Relaxed structures: SO3

Biaxial strain was applied to SO3 in the (010) plane. Positive strain is tensile. The atoms and the rest of the lattice relaxed, so that the only stress is the imposed one.

SO3 (P21/c), +1% biaxial strain in the (010) plane, relaxed in r2SCAN+D3(BJ):
{"group": "P2_1/c", "cell": {"a": 6.156, "b": 4.041, "c": 9.044, "beta": 109.94}, "sites": [["O", "4e", 0.0032, 0.7252, 0.167], ["O", "4e", 0.2827, 0.6946, 0.9371], ["O", "4e", 0.2937, 0.1433, 0.2068], ["S", "4e", 0.1781, 0.5254, 0.7943]]}

SO3 (P21/c), +1% biaxial strain in the (010) plane, relaxed in rVV10:
{"group": "P2_1/c", "cell": {"a": 6.156, "b": 4.11, "c": 9.033, "beta": 109.64}, "sites": [["O", "4e", 0.0028, 0.721, 0.1633], ["O", "4e", 0.2881, 0.6993, 0.9385], ["O", "4e", 0.298, 0.1391, 0.2046], ["S", "4e", 0.1819, 0.5298, 0.7943]]}

SO3 (P21/c), +1% biaxial strain in the (010) plane, relaxed in r2SCAN+rVV10:
{"group": "P2_1/c", "cell": {"a": 6.118, "b": 4.025, "c": 8.937, "beta": 109.96}, "sites": [["O", "4e", 0.0031, 0.7289, 0.1654], ["O", "4e", 0.2844, 0.6938, 0.9389], ["O", "4e", 0.2957, 0.1489, 0.2067], ["S", "4e", 0.1794, 0.522, 0.7949]]}

SO3 (P21/c), +1% biaxial strain in the (010) plane, relaxed in HSE06+D3(BJ):
{"group": "P2_1/c", "cell": {"a": 6.202, "b": 4.052, "c": 9.172, "beta": 109.48}, "sites": [["O", "4e", 0.0037, 0.7268, 0.1711], ["O", "4e", 0.2769, 0.6878, 0.9335], ["O", "4e", 0.2898, 0.1395, 0.2063], ["S", "4e", 0.1744, 0.5237, 0.7929]]}

SO3 (P21/c), +2% biaxial strain in the (010) plane, relaxed in r2SCAN+D3(BJ):
{"group": "P2_1/c", "cell": {"a": 6.217, "b": 4.036, "c": 9.133, "beta": 109.94}, "sites": [["O", "4e", 0.0033, 0.7263, 0.1679], ["O", "4e", 0.2803, 0.6931, 0.9356], ["O", "4e", 0.2913, 0.1442, 0.2073], ["S", "4e", 0.1766, 0.5242, 0.794]]}

SO3 (P21/c), +2% biaxial strain in the (010) plane, relaxed in rVV10:
{"group": "P2_1/c", "cell": {"a": 6.217, "b": 4.104, "c": 9.123, "beta": 109.64}, "sites": [["O", "4e", 0.0031, 0.7227, 0.1643], ["O", "4e", 0.2854, 0.6972, 0.9373], ["O", "4e", 0.296, 0.1407, 0.2056], ["S", "4e", 0.1805, 0.5279, 0.7942]]}

SO3 (P21/c), +2% biaxial strain in the (010) plane, relaxed in r2SCAN+rVV10:
{"group": "P2_1/c", "cell": {"a": 6.179, "b": 4.019, "c": 9.025, "beta": 109.96}, "sites": [["O", "4e", 0.0033, 0.7296, 0.1664], ["O", "4e", 0.282, 0.6925, 0.9375], ["O", "4e", 0.2934, 0.1495, 0.2074], ["S", "4e", 0.178, 0.5211, 0.7947]]}

SO3 (P21/c), +2% biaxial strain in the (010) plane, relaxed in HSE06+D3(BJ):
{"group": "P2_1/c", "cell": {"a": 6.263, "b": 4.048, "c": 9.263, "beta": 109.48}, "sites": [["O", "4e", 0.0032, 0.7245, 0.1718], ["O", "4e", 0.2757, 0.6896, 0.9311], ["O", "4e", 0.2863, 0.1374, 0.2055], ["S", "4e", 0.173, 0.5258, 0.792]]}

SO3 (P21/c), +3% biaxial strain in the (010) plane, relaxed in r2SCAN+D3(BJ):
{"group": "P2_1/c", "cell": {"a": 6.277, "b": 4.033, "c": 9.223, "beta": 109.94}, "sites": [["O", "4e", 0.0033, 0.7274, 0.1688], ["O", "4e", 0.2781, 0.6917, 0.9339], ["O", "4e", 0.2887, 0.1451, 0.2076], ["S", "4e", 0.1751, 0.5231, 0.7936]]}

SO3 (P21/c), +3% biaxial strain in the (010) plane, relaxed in rVV10:
{"group": "P2_1/c", "cell": {"a": 6.278, "b": 4.099, "c": 9.212, "beta": 109.64}, "sites": [["O", "4e", 0.0033, 0.7245, 0.1652], ["O", "4e", 0.2829, 0.6951, 0.9359], ["O", "4e", 0.2938, 0.1423, 0.2063], ["S", "4e", 0.179, 0.5261, 0.794]]}

SO3 (P21/c), +3% biaxial strain in the (010) plane, relaxed in r2SCAN+rVV10:
{"group": "P2_1/c", "cell": {"a": 6.239, "b": 4.016, "c": 9.114, "beta": 109.96}, "sites": [["O", "4e", 0.0035, 0.7303, 0.1673], ["O", "4e", 0.2795, 0.6913, 0.9361], ["O", "4e", 0.2911, 0.1502, 0.208], ["S", "4e", 0.1765, 0.5203, 0.7944]]}

SO3 (P21/c), +3% biaxial strain in the (010) plane, relaxed in HSE06+D3(BJ):
{"group": "P2_1/c", "cell": {"a": 6.325, "b": 4.045, "c": 9.353, "beta": 109.48}, "sites": [["O", "4e", 0.0038, 0.7273, 0.1728], ["O", "4e", 0.2723, 0.6866, 0.9303], ["O", "4e", 0.2848, 0.14, 0.2072], ["S", "4e", 0.1715, 0.523, 0.7923]]}

SO3 (P21/c), +3% biaxial strain in the (010) plane, other dimensions held, relaxed in r2SCAN+D3(BJ):
{"group": "P2_1/c", "cell": {"a": 6.277, "b": 4.046, "c": 9.223, "beta": 109.94}, "sites": [["O", "4e", 0.0033, 0.7279, 0.1689], ["O", "4e", 0.2776, 0.6902, 0.934], ["O", "4e", 0.2885, 0.1446, 0.2075], ["S", "4e", 0.1749, 0.5226, 0.7936]]}

SO3 (P21/c), +3% biaxial strain in the (010) plane, other dimensions held, relaxed in rVV10:
{"group": "P2_1/c", "cell": {"a": 6.278, "b": 4.119, "c": 9.212, "beta": 109.64}, "sites": [["O", "4e", 0.0033, 0.7251, 0.1655], ["O", "4e", 0.2823, 0.6932, 0.936], ["O", "4e", 0.2934, 0.1413, 0.2061], ["S", "4e", 0.1787, 0.5256, 0.794]]}

SO3 (P21/c), +3% biaxial strain in the (010) plane, other dimensions held, relaxed in r2SCAN+rVV10:
{"group": "P2_1/c", "cell": {"a": 6.239, "b": 4.03, "c": 9.114, "beta": 109.96}, "sites": [["O", "4e", 0.0035, 0.7301, 0.1675], ["O", "4e", 0.2791, 0.6903, 0.9362], ["O", "4e", 0.2907, 0.1488, 0.2078], ["S", "4e", 0.1762, 0.5205, 0.7944]]}

SO3 (P21/c), +3% biaxial strain in the (010) plane, other dimensions held, relaxed in HSE06+D3(BJ):
{"group": "P2_1/c", "cell": {"a": 6.325, "b": 4.056, "c": 9.353, "beta": 109.48}, "sites": [["O", "4e", 0.0038, 0.728, 0.1729], ["O", "4e", 0.272, 0.6851, 0.9304], ["O", "4e", 0.2846, 0.1398, 0.2071], ["S", "4e", 0.1713, 0.5224, 0.7922]]}
